Ca4MnHgO6 (C2/m)

This crystal was built from Ca2MgO3 (Immm) by replacing Mg by Hg, then replacing 50% of the Hg by Mn in an ordered pattern.

How was it computed?
Our DFT code relaxed the cell in r2SCAN, with our DFT code's soft PAW datasets, plane waves to 500 eV, Gaussian smearing of 0.02 eV. A copy was also relaxed with the hybrid HSE06 (our DFT code) and PBEsol (our DFT code).

Computing times, on virtual CPUs of a shared AMD EPYC server
Method | k-points | One run
r2SCAN (our DFT code) | 5×5×4 | 1.9 min on 1 CPU
PBEsol (our DFT code) | 5×5×4 | 90 s on 1 CPU
r2SCAN+rVV10 (our DFT code) | 5×5×4 | 56 s on 1 CPU
TASK (VASP) | 5×5×4 | not given
HSE06 (our DFT code) | 5×5×4 | 1.7 min on 4 CPUs
r2SCAN50 (VASP) | 3×3×3 | not given
PBEsol+DMFT (w2dynamics) | 8×8×6 | not given
One run is the wall time to compute the 12-atom cell from scratch, at fixed geometry with those k-points, plus any analysis of its bands, orbitals and charges, which differs between methods. DMFT's k-points and times are for primitive cells, which can have fewer atoms, and one run covers its bands and all the iterations of its loop.

Spin-orbit coupling is left out of the properties listed below, though the crystal holds Hg. The formation energy's elemental references include antiferromagnetic fcc Mn. Bulk Ca4MnHgO6 was computed with parallel spins. At its relaxed geometry under PBEsol, the lower of two antiparallel starts ends within 15 meV per magnetic atom, so the true order is left open.

Where are the atoms?
The crystal is monoclinic (C2/m). Its primitive cell in extended XYZ format, in Å:
12
Lattice="-1.683 -2.3805 -4.9962 1.683 2.3805 -4.9962 3.361 -4.7576 0" pbc="T T T"
O 1.678 -5.008 -4.996
O 1.683 0.251 -4.996
O 3.403 -2.368 -3.317
O -0.042 -2.389 -3.317
O 3.403 -2.368 -6.675
O -0.042 -2.389 -6.675
Mn 0 0 0
Hg 1.681 -2.379 -4.996
Ca 1.681 -2.379 -1.639
Ca 0 0 -6.632
Ca 0 0 -3.36
Ca 1.681 -2.379 -8.353

What does the calculation predict?
Property | r2SCAN | HSE06 | PBEsol
Band gap (eV) | 0.43 | 1.77 | 0.00
Formation energy (eV/atom) | −2.512 | −2.333 | −2.287
Spin moment per atom (μB) | 0.42 | 0.42 | 0.41
Volume per atom (Å³) | 13.33 | 13.34 | 13.10

In r2SCAN the valence edge is mainly Mn d and O p. r2SCAN50 typically makes a semiconductor's gap 2.2 eV too wide. The hybrid r2SCAN50 in the program VASP disagrees on the band gap, giving 4.94 eV. Dynamical mean-field theory (PBEsol+DMFT in w2dynamics; U = 6.8 eV and J = 0.76 eV on Mn d; a static U of 8 eV on O p) describes the paramagnet at 600 K. Such results depend on U and J, and a gap is typically 0.6 eV off. The paramagnet is an insulator, whose states are 47% Mn d just below the gap and 0% just above. It has a gap of about 1.7 eV and unscreened d moments of up to 4.8 μB.

What is known of its stability?
At 0 K, PBEsol finds it unstable against strain.